Relaxed structures: GeSi4C7

Shear strain was applied to GeSi4C7 between [11-20] and [1-100]. The strain is the decrease of the right angle between them, in hundredths of a radian. Only the atoms relaxed in the strained cells.

GeSi4C7 (P-6), +0.75% shear strain between [11-20] and [1-100], relaxed in PBE+D3(BJ) (GPAW):
{"group": "Pm", "cell": {"a": 5.212, "b": 6.512, "c": 5.229, "beta": 119.68}, "sites": [["C", "1a", 0.0562, 0, 0.6797], ["C", "1a", 0.3151, 0, 0.3777], ["C", "1a", 0.3295, 0, 0.6652], ["C", "1a", 0.6169, 0, 0.9381], ["C", "1b", 0.0032, 0.5, 0.0011], ["C", "1b", 0.3365, 0.5, 0.6677], ["C", "1b", 0.6698, 0.5, 0.3344], ["Ge", "1a", 0.6633, 0, 0.3319], ["Si", "1a", 0.9966, 0, 0.9992], ["Si", "1b", 0.0064, 0.5, 0.3366], ["Si", "1b", 0.3372, 0.5, 0.9995], ["Si", "1b", 0.6693, 0.5, 0.6688]]}

GeSi4C7 (P-6), +1.5% shear strain between [11-20] and [1-100], relaxed in PBE+D3(BJ) (GPAW):
{"group": "Pm", "cell": {"a": 5.195, "b": 6.512, "c": 5.229, "beta": 119.35}, "sites": [["C", "1a", 0.0525, 0, 0.6783], ["C", "1a", 0.3117, 0, 0.3762], ["C", "1a", 0.3261, 0, 0.6638], ["C", "1a", 0.6132, 0, 0.9364], ["C", "1b", 0.0059, 0.5, 0.0022], ["C", "1b", 0.3393, 0.5, 0.6688], ["C", "1b", 0.6726, 0.5, 0.3355], ["Ge", "1a", 0.6604, 0, 0.3305], ["Si", "1a", 0.9935, 0, 0.9983], ["Si", "1b", 0.0103, 0.5, 0.3383], ["Si", "1b", 0.3411, 0.5, 0.0012], ["Si", "1b", 0.6732, 0.5, 0.6705]]}

GeSi4C7 (P-6), +2.25% shear strain between [11-20] and [1-100], relaxed in PBE+D3(BJ) (GPAW):
{"group": "Pm", "cell": {"a": 5.178, "b": 6.512, "c": 5.229, "beta": 119.03}, "sites": [["C", "1a", 0.0484, 0, 0.6772], ["C", "1a", 0.3079, 0, 0.3751], ["C", "1a", 0.3223, 0, 0.6626], ["C", "1a", 0.6092, 0, 0.935], ["C", "1b", 0.0092, 0.5, 0.0031], ["C", "1b", 0.3425, 0.5, 0.6697], ["C", "1b", 0.6758, 0.5, 0.3363], ["Ge", "1a", 0.657, 0, 0.3293], ["Si", "1a", 0.99, 0, 0.9978], ["Si", "1b", 0.0147, 0.5, 0.3396], ["Si", "1b", 0.3455, 0.5, 0.0025], ["Si", "1b", 0.6776, 0.5, 0.6718]]}
